Relaxed structures: Zr5Ni4Al

In Zr5Ni4Al, one Zr atom in 15 (4-fold site) was replaced by Sc, V or Nb. All runs used one cell of 30 atoms, in which the atoms and the lattice relaxed.

Zr5Ni4Al (P4/m), relaxed in HSEsol:
{"group": "P4/m", "cell": {"a": 7.117, "c": 3.26}, "sites": [["Al", "1c", 0.5, 0.5, 0], ["Ni", "4j", 0.1222, 0.633, 0], ["Zr", "1a", 0, 0, 0], ["Zr", "4k", 0.1874, 0.3559, 0.5]]}

Zr5Ni4Al (P4/m), relaxed in HSE06:
{"group": "P4/m", "cell": {"a": 7.177, "c": 3.288}, "sites": [["Al", "1c", 0.5, 0.5, 0], ["Ni", "4j", 0.1222, 0.6334, 0], ["Zr", "1a", 0, 0, 0], ["Zr", "4k", 0.1878, 0.3568, 0.5]]}

Sc substituting for Zr (4-fold site) in Zr5Ni4Al (P4/m), 1 in 15, relaxed in r2SCAN:
{"group": "P4/m", "cell": {"a": 7.176, "c": 9.911}, "sites": [["Al", "1c", 0.5, 0.5, 0], ["Al", "2h", 0.5, 0.5, 0.3347], ["Ni", "4j", 0.1236, 0.631, 0], ["Ni", "8l", 0.122, 0.6325, 0.3328], ["Sc", "1a", 0, 0, 0], ["Zr", "2g", 0, 0, 0.3355], ["Zr", "4k", 0.1874, 0.352, 0.5], ["Zr", "8l", 0.1879, 0.3537, 0.1669]]}

Sc substituting for Zr (4-fold site) in Zr5Ni4Al (P4/m), 1 in 15, relaxed in PBEsol:
{"group": "P4/m", "cell": {"a": 7.114, "c": 9.837}, "sites": [["Al", "1c", 0.5, 0.5, 0], ["Al", "2h", 0.5, 0.5, 0.3341], ["Ni", "4j", 0.1232, 0.6303, 0], ["Ni", "8l", 0.1218, 0.6316, 0.3329], ["Sc", "1a", 0, 0, 0], ["Zr", "2g", 0, 0, 0.3363], ["Zr", "4k", 0.1872, 0.3503, 0.5], ["Zr", "8l", 0.1874, 0.3512, 0.1666]]}

Sc substituting for Zr (4-fold site) in Zr5Ni4Al (P4/m), 1 in 15, relaxed in HSEsol:
{"group": "P4/m", "cell": {"a": 7.137, "c": 9.735}, "sites": [["Al", "1c", 0.5, 0.5, 0], ["Al", "2h", 0.5, 0.5, 0.3364], ["Ni", "4j", 0.1228, 0.6334, 0], ["Ni", "8l", 0.1214, 0.6338, 0.3322], ["Sc", "1a", 0, 0, 0], ["Zr", "2g", 0, 0, 0.3345], ["Zr", "4k", 0.1868, 0.3541, 0.5], ["Zr", "8l", 0.1886, 0.3594, 0.1674]]}

Sc substituting for Zr (4-fold site) in Zr5Ni4Al (P4/m), 1 in 15, relaxed in HSE06:
{"group": "P4/m", "cell": {"a": 7.196, "c": 9.821}, "sites": [["Al", "1c", 0.5, 0.5, 0], ["Al", "2h", 0.5, 0.5, 0.3366], ["Ni", "4j", 0.1229, 0.6337, 0], ["Ni", "8l", 0.1215, 0.6342, 0.3323], ["Sc", "1a", 0, 0, 0], ["Zr", "2g", 0, 0, 0.3345], ["Zr", "4k", 0.1871, 0.3549, 0.5], ["Zr", "8l", 0.189, 0.3605, 0.1676]]}

V substituting for Zr (4-fold site) in Zr5Ni4Al (P4/m), 1 in 15, spin-polarized, relaxed in r2SCAN:
{"group": "P4/m", "cell": {"a": 7.164, "c": 9.807}, "sites": [["Al", "1c", 0.5, 0.5, 0], ["Al", "2h", 0.5, 0.5, 0.3296], ["Ni", "4j", 0.1237, 0.6294, 0], ["Ni", "8l", 0.1215, 0.6316, 0.3334], ["V", "1a", 0, 0, 0], ["Zr", "2g", 0, 0, 0.3293], ["Zr", "4k", 0.188, 0.3496, 0.5], ["Zr", "8l", 0.1845, 0.3456, 0.1637]]}

V substituting for Zr (4-fold site) in Zr5Ni4Al (P4/m), 1 in 15, spin-polarized, relaxed in PBEsol:
{"group": "P4/m", "cell": {"a": 7.082, "c": 9.783}, "sites": [["Al", "1c", 0.5, 0.5, 0], ["Al", "2h", 0.5, 0.5, 0.3273], ["Ni", "4j", 0.1213, 0.6309, 0], ["Ni", "8l", 0.1218, 0.6303, 0.3336], ["V", "1a", 0, 0, 0], ["Zr", "2g", 0, 0, 0.3297], ["Zr", "4k", 0.1885, 0.3493, 0.5], ["Zr", "8l", 0.1828, 0.341, 0.1634]]}

V substituting for Zr (4-fold site) in Zr5Ni4Al (P4/m), 1 in 15, spin-polarized, relaxed in HSEsol:
{"group": "P4/m", "cell": {"a": 7.129, "c": 9.624}, "sites": [["Al", "1c", 0.5, 0.5, 0], ["Al", "2h", 0.5, 0.5, 0.3316], ["Ni", "4j", 0.1238, 0.6302, 0], ["Ni", "8l", 0.121, 0.6324, 0.3334], ["V", "1a", 0, 0, 0], ["Zr", "2g", 0, 0, 0.3283], ["Zr", "4k", 0.1874, 0.3511, 0.5], ["Zr", "8l", 0.1854, 0.3501, 0.1642]]}

V substituting for Zr (4-fold site) in Zr5Ni4Al (P4/m), 1 in 15, spin-polarized, relaxed in HSE06:
{"group": "P4/m", "cell": {"a": 7.19, "c": 9.706}, "sites": [["Al", "1c", 0.5, 0.5, 0], ["Al", "2h", 0.5, 0.5, 0.3319], ["Ni", "4j", 0.1242, 0.6302, 0], ["Ni", "8l", 0.121, 0.633, 0.3335], ["V", "1a", 0, 0, 0], ["Zr", "2g", 0, 0, 0.3279], ["Zr", "4k", 0.1876, 0.3516, 0.5], ["Zr", "8l", 0.186, 0.3515, 0.1643]]}

Nb substituting for Zr (4-fold site) in Zr5Ni4Al (P4/m), 1 in 15, relaxed in r2SCAN:
{"group": "P4/m", "cell": {"a": 7.145, "c": 9.897}, "sites": [["Al", "1c", 0.5, 0.5, 0], ["Al", "2h", 0.5, 0.5, 0.3303], ["Nb", "1a", 0, 0, 0], ["Ni", "4j", 0.1192, 0.636, 0], ["Ni", "8l", 0.1223, 0.6314, 0.3338], ["Zr", "2g", 0, 0, 0.3269], ["Zr", "4k", 0.1881, 0.3513, 0.5], ["Zr", "8l", 0.1859, 0.348, 0.165]]}

Nb substituting for Zr (4-fold site) in Zr5Ni4Al (P4/m), 1 in 15, relaxed in PBEsol:
{"group": "P4/m", "cell": {"a": 7.084, "c": 9.829}, "sites": [["Al", "1c", 0.5, 0.5, 0], ["Al", "2h", 0.5, 0.5, 0.3304], ["Nb", "1a", 0, 0, 0], ["Ni", "4j", 0.1196, 0.6339, 0], ["Ni", "8l", 0.1222, 0.6304, 0.3339], ["Zr", "2g", 0, 0, 0.3259], ["Zr", "4k", 0.1874, 0.349, 0.5], ["Zr", "8l", 0.1852, 0.3455, 0.165]]}

Nb substituting for Zr (4-fold site) in Zr5Ni4Al (P4/m), 1 in 15, relaxed in HSEsol:
{"group": "P4/m", "cell": {"a": 7.102, "c": 9.725}, "sites": [["Al", "1c", 0.5, 0.5, 0], ["Al", "2h", 0.5, 0.5, 0.33], ["Nb", "1a", 0, 0, 0], ["Ni", "4j", 0.1188, 0.6369, 0], ["Ni", "8l", 0.1219, 0.6322, 0.334], ["Zr", "2g", 0, 0, 0.3271], ["Zr", "4k", 0.1879, 0.3551, 0.5], ["Zr", "8l", 0.1858, 0.3508, 0.1648]]}

Nb substituting for Zr (4-fold site) in Zr5Ni4Al (P4/m), 1 in 15, relaxed in HSE06:
{"group": "P4/m", "cell": {"a": 7.163, "c": 9.802}, "sites": [["Al", "1c", 0.5, 0.5, 0], ["Al", "2h", 0.5, 0.5, 0.3302], ["Nb", "1a", 0, 0, 0], ["Ni", "4j", 0.1187, 0.6377, 0], ["Ni", "8l", 0.1219, 0.6327, 0.3338], ["Zr", "2g", 0, 0, 0.327], ["Zr", "4k", 0.1882, 0.3558, 0.5], ["Zr", "8l", 0.1863, 0.3519, 0.1648]]}
